EuCo4C4 (P42/nmc)

The starting structure is that of TbCo4B4 (P42/nmc), with Tb replaced by Eu, and B replaced by C.

Method
VASP relaxed the atoms and the lattice in PBE+U, with PBE PAW potentials (C, Co, Eu), a 520 eV cutoff, Gaussian smearing of 0.1 eV, U = 6 eV on Eu f and 6×6×4 k-points along the computed cell's own vectors. The spins are collinear and spin–orbit coupling is left out, so no moment has an orbital part. An atom's moment is the part within a sphere round it, so the atoms' moments needn't add up to the cell's. In a test, a search of spin orders like the one below ended with antiparallel spins for three in four known antiferromagnets, and with parallel ones for seven in eight ferromagnets.

Computing times, on virtual CPUs of a shared Intel Xeon server
Method | k-points | Work | Runs | Total CPU time
PBE+U (VASP) | 6×6×4 | 1 cell of 18 atoms, relaxed | 6 | 29 h
A total includes any relaxation, mostly from another method's geometry, and further runs for band edges, spin states, other properties or references, whose cells and meshes can differ.

The PBE+U formation energy is against the pure elements, each relaxed by the same method, and has no fitted corrections. In a test on known compounds, such values lay typically 0.05 eV per atom from measured enthalpies, and over 0.18 in one case of ten.

Structure
The crystal is tetragonal (P42/nmc). Its 18-atom cell in extended XYZ format, in Å:
18
Lattice="4.8785 0 0 0 4.8785 0 0 0 7.1396" pbc="T T T"
C 4.15 2.439 1.066
C 0.729 2.439 1.066
C 0 1.71 4.635
C 0 3.168 4.635
C 3.168 0 2.504
C 1.71 0 2.504
C 2.439 0.729 6.074
C 2.439 4.15 6.074
Co 1.246 2.439 6.118
Co 3.633 2.439 6.118
Co 0 3.685 2.549
Co 0 1.193 2.549
Co 1.193 0 4.591
Co 3.685 0 4.591
Co 2.439 3.633 1.021
Co 2.439 1.246 1.021
Eu 0 0 0
Eu 2.439 2.439 3.57

Spin moments in μB, in the same order of atoms:
PBE+U: −0.01 −0.01 0.01 0.01 0.01 0.01 −0.01 −0.01 −0.19 −0.19 0.19 0.19 0.19 0.19 −0.19 −0.19 6.62 −6.62

Results
Net spin moment of the 18-atom cell: PBE+U gives 0.00 μB
Formation energy: PBE+U gives 0.325 eV/atom
Volume: PBE+U gives 9.44 Å³ per atom

In PBE+U the state given has antiparallel spins that cancel, and no gap or one of under 0.1 eV. Its spins started with sizes of 7 μB on Eu. The crystal was first relaxed from a start with the spin of Eu opposed to those of the 3d metals, and two other patterns of signs were then tried at that geometry. The lower lay 5 meV per atom of Eu below the first state, so it was relaxed in its turn and is the one given. The first had parallel spins, with a net moment of 13.49 μB for this cell. So small a difference leaves the true order open. The relaxation kept the symmetry of the atoms and their starting spins. Any distortions of under 0.02 Å were then averaged out.

As the formation energy is positive, the crystal is unstable against its elements in this method.